Ta4GeSn3 (Cmmm)

Ta4GeSn3 was derived from Si4GeSn3 (Cmm2; itself made from GeSi7 by substitution) by replacing Si by Ta.

We optimised the atoms and lattice with plane-wave r2SCAN in our DFT code, keeping the symmetry. For comparison we relaxed it with the hybrid HSE06 (our DFT code) and PBEsol (our DFT code).

Computing times, on virtual CPUs of a shared AMD EPYC server
Method | k-points | One run
r2SCAN (our DFT code) | 6×6×6 | 50 s on 1 CPU
PBEsol (our DFT code) | 6×6×6 | 37 s on 1 CPU
MGGAC (VASP) | 6×6×6 | not given
HSE06 (our DFT code) | 5×5×5 | 74 s on 2 CPUs
One run is the wall time to compute the 8-atom cell from scratch, at fixed geometry with those k-points, plus any analysis of its bands, orbitals and charges, which differs between methods.

An atom moved by 1.7 Å as the cell relaxed, so its bonds may not be those that it was built with. The cell's proportions changed by 33% as it relaxed. A machine-learned potential finds that this structure, once disturbed, distorts and gains at least 20 meV per atom. HSE06 tends to make a metal's bands too wide and its moments too large, so a GGA is often nearer to measurement. The density of states is a broadened average over interpolated bands, and can be 20% or more from the value at the Fermi level itself.

The crystal is orthorhombic (Cmmm). Its primitive cell in extended XYZ format, in Å:
8
Lattice="-0.3093 -5.6591 0 5.6537 0.3948 0 0 0 4.7777" pbc="T T T"
Ta 2.827 0.197 4.18
Ta -0.155 -2.83 4.18
Ta 1.026 -1.011 1.792
Ta 4.318 -4.253 1.792
Ge 0 0 4.18
Sn 1.388 -3.936 1.792
Sn 2.672 -2.632 4.18
Sn 3.957 -1.328 1.792

Property | r2SCAN | HSE06 | PBEsol
Formation energy (eV/atom) | 0.255 | 0.194 | 0.160
Volume per atom (Å³) | 19.03 | 18.98 | 18.67
Bulk modulus (GPa) | n/a | n/a | 151
Density of states at E_F (states/eV per atom) | 0.52 | 0.42 | 0.63
Shear modulus (GPa) | n/a | n/a | 40

It has no band gap in r2SCAN, and the states at the Fermi level are mainly Ta d. It has none in HSE06 either. The machine-learned potential SevenNet-0 has no result, as it relaxes the crystal to another structure.

At 0 K, r2SCAN finds it unstable, with imaginary vibration at the zone centre (down to 59i cm⁻¹). In r2SCAN it is unstable against its elements.